Relaxed structures: TaCo4Al5

In TaCo4Al5, every Al atom was replaced by Si or Ge. Each began in the structure of TaCo4Al5, and the atoms and the lattice relaxed within its symmetry.

TaCo4Si5 (P4/mmm), unstable to distortion according to a learned potential, relaxed in PBEsol:
{"group": "P4/mmm", "cell": {"a": 2.818, "c": 14.256}, "sites": [["Co", "2g", 0, 0, 0.2201], ["Co", "2g", 0, 0, 0.4073], ["Si", "1d", 0.5, 0.5, 0.5], ["Si", "2h", 0.5, 0.5, 0.1319], ["Si", "2h", 0.5, 0.5, 0.3156], ["Ta", "1a", 0, 0, 0]]}

TaCo4Si5 (P4/mmm), unstable to distortion according to a learned potential, relaxed in HISS:
{"group": "P4/mmm", "cell": {"a": 2.81, "c": 13.917}, "sites": [["Co", "2g", 0, 0, 0.2226], ["Co", "2g", 0, 0, 0.4084], ["Si", "1d", 0.5, 0.5, 0.5], ["Si", "2h", 0.5, 0.5, 0.1364], ["Si", "2h", 0.5, 0.5, 0.3174], ["Ta", "1a", 0, 0, 0]]}

TaCo4Si5 (P4/mmm), unstable to distortion according to a learned potential, relaxed in HSE06:
{"group": "P4/mmm", "cell": {"a": 2.826, "c": 14.029}, "sites": [["Co", "2g", 0, 0, 0.2219], ["Co", "2g", 0, 0, 0.4081], ["Si", "1d", 0.5, 0.5, 0.5], ["Si", "2h", 0.5, 0.5, 0.1353], ["Si", "2h", 0.5, 0.5, 0.3168], ["Ta", "1a", 0, 0, 0]]}

TaCo4Ge5 (P4/mmm), spin-polarized, unstable to distortion according to a learned potential, relaxed in PBEsol:
{"group": "P4/mmm", "cell": {"a": 2.907, "c": 15.111}, "sites": [["Co", "2g", 0, 0, 0.2142], ["Co", "2g", 0, 0, 0.4061], ["Ge", "1d", 0.5, 0.5, 0.5], ["Ge", "2h", 0.5, 0.5, 0.1255], ["Ge", "2h", 0.5, 0.5, 0.3106], ["Ta", "1a", 0, 0, 0]]}

TaCo4Ge5 (P4/mmm), spin-polarized, unstable to distortion according to a learned potential, relaxed in r2SCAN+rVV10:
{"group": "P4/mmm", "cell": {"a": 2.898, "c": 15.369}, "sites": [["Co", "2g", 0, 0, 0.216], ["Co", "2g", 0, 0, 0.4057], ["Ge", "1d", 0.5, 0.5, 0.5], ["Ge", "2h", 0.5, 0.5, 0.1254], ["Ge", "2h", 0.5, 0.5, 0.3129], ["Ta", "1a", 0, 0, 0]]}

TaCo4Ge5 (P4/mmm), spin-polarized, unstable to distortion according to a learned potential, relaxed in HISS:
{"group": "P4/mmm", "cell": {"a": 2.903, "c": 15.336}, "sites": [["Co", "2g", 0, 0, 0.2144], ["Co", "2g", 0, 0, 0.4044], ["Ge", "1d", 0.5, 0.5, 0.5], ["Ge", "2h", 0.5, 0.5, 0.126], ["Ge", "2h", 0.5, 0.5, 0.3128], ["Ta", "1a", 0, 0, 0]]}

TaCo4Ge5 (P4/mmm), spin-polarized, unstable to distortion according to a learned potential, relaxed in HSE06:
{"group": "P4/mmm", "cell": {"a": 2.916, "c": 15.422}, "sites": [["Co", "2g", 0, 0, 0.2145], ["Co", "2g", 0, 0, 0.4048], ["Ge", "1d", 0.5, 0.5, 0.5], ["Ge", "2h", 0.5, 0.5, 0.1256], ["Ge", "2h", 0.5, 0.5, 0.3126], ["Ta", "1a", 0, 0, 0]]}

TaCo4Si5 (P4/mmm), held on the lattice of TaCo4Al5, spin-polarized, relaxed in r2SCAN:
{"group": "P4/mmm", "cell": {"a": 2.828, "c": 15.369}, "sites": [["Co", "2g", 0, 0, 0.2221], ["Co", "2g", 0, 0, 0.4074], ["Si", "1d", 0.5, 0.5, 0.5], ["Si", "2h", 0.5, 0.5, 0.1294], ["Si", "2h", 0.5, 0.5, 0.315], ["Ta", "1a", 0, 0, 0]]}

TaCo4Si5 (P4/mmm), held on the lattice of TaCo4Al5, spin-polarized, relaxed in PBEsol:
{"group": "P4/mmm", "cell": {"a": 2.824, "c": 15.351}, "sites": [["Co", "2g", 0, 0, 0.2205], ["Co", "2g", 0, 0, 0.4073], ["Si", "1d", 0.5, 0.5, 0.5], ["Si", "2h", 0.5, 0.5, 0.1309], ["Si", "2h", 0.5, 0.5, 0.3139], ["Ta", "1a", 0, 0, 0]]}

TaCo4Si5 (P4/mmm), held on the lattice of TaCo4Al5, spin-polarized, relaxed in HISS:
{"group": "P4/mmm", "cell": {"a": 2.802, "c": 15.263}, "sites": [["Co", "2g", 0, 0, 0.2215], ["Co", "2g", 0, 0, 0.4074], ["Si", "1d", 0.5, 0.5, 0.5], ["Si", "2h", 0.5, 0.5, 0.1298], ["Si", "2h", 0.5, 0.5, 0.3158], ["Ta", "1a", 0, 0, 0]]}

TaCo4Si5 (P4/mmm), held on the lattice of TaCo4Al5, spin-polarized, relaxed in HSE06:
{"group": "P4/mmm", "cell": {"a": 2.816, "c": 15.343}, "sites": [["Co", "2g", 0, 0, 0.2209], ["Co", "2g", 0, 0, 0.4072], ["Si", "1d", 0.5, 0.5, 0.5], ["Si", "2h", 0.5, 0.5, 0.1293], ["Si", "2h", 0.5, 0.5, 0.3155], ["Ta", "1a", 0, 0, 0]]}
